Relaxed structures: Bi

In pure Bi, every Bi atom was replaced by Sn or Sb. Each began in the structure of Bi, and the atoms and the lattice relaxed within its symmetry.

Sn (Cmce), relaxed in PBE (VASP):
{"group": "Cmce", "cell": {"a": 10.418, "b": 6.641, "c": 6.468}, "sites": [["Sn", "8d", 0.2226, 0, 0], ["Sn", "8f", 0, 0.1819, 0.3368]]}

Sb (P4/mmm), unstable to distortion according to a learned potential, relaxed in PBE (VASP):
{"group": "P4/mmm", "cell": {"a": 3.118, "c": 3.093}, "sites": [["Sb", "1c", 0.5, 0.5, 0]]}
